Relaxed structures: In8Se5S3

In In8Se5S3, every In atom was replaced by Al or Ga. Each began in the structure of In8Se5S3, and the atoms and the lattice relaxed within its symmetry.

In8Se5S3 (Cm), relaxed in r2SCAN+D3(BJ) (VASP):
{"group": "Cm", "cell": {"a": 34.227, "b": 3.965, "c": 6.863, "beta": 101.33}, "sites": [["In", "2a", 0.0829, 0, 0.7576], ["In", "2a", 0.083, 0.5, 0.2483], ["In", "2a", 0.166, 0.5, 0.3298], ["In", "2a", 0.1662, 0, 0.8392], ["In", "2a", 0.3345, 0.5, 0.1667], ["In", "2a", 0.3347, 0, 0.6656], ["In", "2a", 0.4175, 0.5, 0.2513], ["In", "2a", 0.4178, 0, 0.7441], ["S", "2a", 0.049, 0.5, 0.8858], ["S", "2a", 0.2, 0.5, 0.034], ["S", "2a", 0.4514, 0.5, 0.6142], ["Se", "2a", 0.0451, 0, 0.3832], ["Se", "2a", 0.2041, 0, 0.5386], ["Se", "2a", 0.2959, 0.5, 0.4618], ["Se", "2a", 0.2961, 0, 0.9616], ["Se", "2a", 0.4558, 0, 0.1182]]}

In8Se5S3 (Cm), relaxed in PBE+D3(BJ) (GPAW):
{"group": "Cm", "cell": {"a": 33.761, "b": 3.964, "c": 6.861, "beta": 101.49}, "sites": [["In", "2a", 0.0823, 0, 0.7575], ["In", "2a", 0.0826, 0.5, 0.2477], ["In", "2a", 0.1666, 0.5, 0.3299], ["In", "2a", 0.1667, 0, 0.8398], ["In", "2a", 0.3339, 0.5, 0.1661], ["In", "2a", 0.3343, 0, 0.6654], ["In", "2a", 0.4179, 0.5, 0.2515], ["In", "2a", 0.4185, 0, 0.7445], ["S", "2a", 0.0474, 0.5, 0.8842], ["S", "2a", 0.2018, 0.5, 0.0355], ["S", "2a", 0.453, 0.5, 0.6155], ["Se", "2a", 0.0435, 0, 0.3818], ["Se", "2a", 0.2058, 0, 0.5404], ["Se", "2a", 0.2941, 0.5, 0.4605], ["Se", "2a", 0.2943, 0, 0.9597], ["Se", "2a", 0.4575, 0, 0.12]]}

Al8Se5S3 (Cm), relaxed in PBE+D3(BJ) (GPAW):
{"group": "Cm", "cell": {"a": 32.906, "b": 3.666, "c": 6.34, "beta": 100.84}, "sites": [["Al", "2a", 0.0848, 0, 0.7638], ["Al", "2a", 0.0849, 0.5, 0.2478], ["Al", "2a", 0.1642, 0.5, 0.3252], ["Al", "2a", 0.1644, 0, 0.8414], ["Al", "2a", 0.3364, 0.5, 0.1688], ["Al", "2a", 0.3365, 0, 0.6659], ["Al", "2a", 0.4157, 0.5, 0.2509], ["Al", "2a", 0.4159, 0, 0.7392], ["S", "2a", 0.0523, 0.5, 0.8893], ["S", "2a", 0.1969, 0.5, 0.0309], ["S", "2a", 0.448, 0.5, 0.6103], ["Se", "2a", 0.0487, 0, 0.388], ["Se", "2a", 0.2006, 0, 0.5359], ["Se", "2a", 0.2988, 0.5, 0.4643], ["Se", "2a", 0.2994, 0, 0.9644], ["Se", "2a", 0.4525, 0, 0.1139]]}

Ga8Se5S3 (Cm), relaxed in r2SCAN+D3(BJ) (VASP):
{"group": "Cm", "cell": {"a": 32.467, "b": 3.689, "c": 6.38, "beta": 101.08}, "sites": [["Ga", "2a", 0.0864, 0, 0.7639], ["Ga", "2a", 0.0865, 0.5, 0.2524], ["Ga", "2a", 0.1627, 0.5, 0.3272], ["Ga", "2a", 0.1629, 0, 0.8387], ["Ga", "2a", 0.3379, 0.5, 0.1684], ["Ga", "2a", 0.3379, 0, 0.6666], ["Ga", "2a", 0.4141, 0.5, 0.2473], ["Ga", "2a", 0.4142, 0, 0.7379], ["S", "2a", 0.0538, 0.5, 0.8924], ["S", "2a", 0.1954, 0.5, 0.0314], ["S", "2a", 0.4466, 0.5, 0.6077], ["Se", "2a", 0.0498, 0, 0.3895], ["Se", "2a", 0.1994, 0, 0.5355], ["Se", "2a", 0.3004, 0.5, 0.4645], ["Se", "2a", 0.3009, 0, 0.9647], ["Se", "2a", 0.451, 0, 0.112]]}

Ga8Se5S3 (Cm), relaxed in PBE+D3(BJ) (GPAW):
{"group": "Cm", "cell": {"a": 32.298, "b": 3.717, "c": 6.429, "beta": 101.2}, "sites": [["Ga", "2a", 0.0858, 0, 0.7623], ["Ga", "2a", 0.0859, 0.5, 0.2511], ["Ga", "2a", 0.1633, 0.5, 0.3266], ["Ga", "2a", 0.1634, 0, 0.838], ["Ga", "2a", 0.3373, 0.5, 0.169], ["Ga", "2a", 0.3373, 0, 0.6674], ["Ga", "2a", 0.4146, 0.5, 0.2484], ["Ga", "2a", 0.4148, 0, 0.7397], ["S", "2a", 0.0521, 0.5, 0.8897], ["S", "2a", 0.1972, 0.5, 0.0317], ["S", "2a", 0.4482, 0.5, 0.6102], ["Se", "2a", 0.0483, 0, 0.3872], ["Se", "2a", 0.2011, 0, 0.536], ["Se", "2a", 0.2988, 0.5, 0.4641], ["Se", "2a", 0.2991, 0, 0.9643], ["Se", "2a", 0.4527, 0, 0.1143]]}
